Orthorhombic Sc2In3AlN6 from first principles

The starting structure is that of ScN (Fm-3m), with 1/2 of the Sc replaced by In and 1/6 of the Sc replaced by Al in one ordered arrangement.

Structure relaxed by PBEsol in the program VASP. Relaxed separately: the machine-learned potential PET-MAD-S 1.6.

Computing times, on virtual CPUs of a shared server
Method | k-points | One run
PBEsol (VASP) | 8×6×3 | 2.4 min on 2 CPUs
PET-MAD-S 1.6 | n/a | under 1 s on 1 CPU
One run is the wall time to compute the 12-atom cell from scratch, at fixed geometry with those k-points, plus any analysis of its bands, orbitals and charges, which differs between methods.

data_Sc2In3AlN6
_symmetry_space_group_name_H-M 'Pmm2'
_symmetry_Int_Tables_number 25
_cell_length_a 3.173
_cell_length_b 4.543
_cell_length_c 9.552
_cell_angle_alpha 90
_cell_angle_beta 90
_cell_angle_gamma 90
loop_
_atom_site_label
_atom_site_fract_x
_atom_site_fract_y
_atom_site_fract_z
N1 0 0.5 0.9786
N2 0.5 0 0.1697
N3 0 0.5 0.3347
N4 0.5 0 0.5014
N5 0 0.5 0.6884
N6 0.5 0 0.8257
Al1 0.5 0.5 0.8296
Sc1 0 0 0.3354
Sc2 0 0 0.6732
In1 0 0 0.9932
In2 0.5 0.5 0.1631
In3 0.5 0.5 0.5071

Sc has 6 N at 2.15 to 2.28 Å; Al has 6 N at 2.08 to 2.27 Å; In has 6 N at 2.25 to 2.37 Å.

Property | PBEsol | PET-MAD-S 1.6
Band gap (eV) | 0.90 | n/a
Formation energy (eV/atom) | −0.752 | −0.869
Volume per atom (Å³) | 11.47 | 11.47
Harmonic-mean electron mass (m_e) | 0.140 | n/a
Harmonic-mean hole mass (m_e) | 0.48 | n/a

In PBEsol the gap is indirect; the valence edge is mainly N p; the conduction edge is mainly In s and N s.

At 0 K, PET-MAD-S 1.6 finds it unstable, with imaginary vibration at the zone centre (down to 200i cm⁻¹).